Relaxed structures: GdScO3

In GdScO3, one Gd atom in 8 was replaced by Rh, Ag or Er. All runs used one cell of 40 atoms, in which the atoms and the lattice relaxed.

Rh substituting for Gd in GdScO3 (Pnma), 1 in 8, spin-polarized, relaxed in PBEsol (doubtful: the result may have an error that comes from the set-up or the analysis):
40
Lattice="-5.6768 0.0228 -5.3956 5.7118 -0.0343 -5.4322 0.0392 -7.8914 -0.0081" pbc="T T T"
Sc 0.098 -7.795 -10.746
O 0.27 -1.972 -10.187
O -0.853 -7.127 -9.069
O -1.059 -4.348 -9.055
Sc -2.644 -7.778 -8.163
Rh 0.455 -5.396 -8.12
Sc 2.765 -0.063 -8.112
Sc -2.859 -3.913 -8.043
Gd -0.345 -2.061 -8.039
O 2.365 -6.036 -7.45
O -3.098 -5.862 -7.445
O 1.07 -3.679 -7.211
O 1.243 -0.829 -7.021
O -1.65 -0.484 -6.503
O 4.01 -0.524 -6.468
O 3.903 -3.618 -6.418
O -1.72 -3.378 -6.417
O -0.264 -5.908 -6.232
Sc 0.141 -7.884 -5.546
Gd 2.577 -2.027 -5.492
Gd -3.185 -1.832 -5.521
Gd 3.233 -5.848 -5.361
Sc -0.02 -3.973 -5.396
Sc -5.651 -3.937 -5.397
Gd -2.424 -6.025 -5.325
O 0.338 -2.009 -4.771
O -3.7 -7.655 -4.547
O 1.851 -7.372 -4.432
O 1.753 -4.436 -4.37
O -4.049 -4.655 -4.313
O -1.01 -7.499 -3.8
O -1.145 -4.644 -3.809
O -2.528 -2.065 -3.352
O 3.161 -1.916 -3.364
Gd 0.41 -6.051 -2.824
Sc -2.797 -4.01 -2.751
Gd -0.304 -1.816 -2.628
O 1.125 -0.352 -1.725
O 1.126 -3.325 -1.622
O -0.311 -5.893 -0.736

Er substituting for Gd in GdScO3 (Pnma), 1 in 8, spin-polarized, relaxed in PBEsol:
40
Lattice="-5.7095 0 -5.4361 5.7114 0 -5.4381 0 -7.8931 0" pbc="T T T"
Sc 0.002 -7.889 -10.866
Sc 0.002 -3.951 -10.866
O 0.292 -1.973 -10.204
O -1.089 -7.372 -9.179
O -1.089 -4.468 -9.179
Er 0.355 -5.92 -8.271
Sc -2.846 -7.888 -8.153
Sc 2.849 -7.888 -8.157
Sc -2.846 -3.951 -8.153
Sc 2.849 -3.951 -8.157
Gd -0.347 -1.973 -8.055
O -3.151 -5.92 -7.482
O 2.534 -5.92 -7.487
O 1.123 -3.428 -7.104
O 1.123 -0.519 -7.104
O -1.74 -3.435 -6.482
O 3.97 -3.446 -6.483
O -1.74 -0.511 -6.482
O 3.97 -0.501 -6.483
O -0.284 -5.92 -6.155
Gd -3.203 -1.973 -5.541
Gd 2.504 -1.973 -5.543
Sc 0.003 -7.886 -5.447
Sc 0.003 -3.954 -5.447
Gd -2.501 -5.92 -5.333
Gd 3.201 -5.92 -5.345
O 0.289 -1.973 -4.768
O -3.981 -7.365 -4.377
O 1.742 -7.381 -4.388
O -3.981 -4.474 -4.377
O 1.742 -4.458 -4.388
O -1.12 -7.373 -3.778
O -1.12 -4.467 -3.778
O -2.564 -1.973 -3.387
O 3.149 -1.973 -3.391
Gd 0.351 -5.92 -2.818
Gd -0.347 -1.973 -2.617
O 1.119 -3.438 -1.665
O 1.119 -0.508 -1.665
O -0.3 -5.92 -0.673
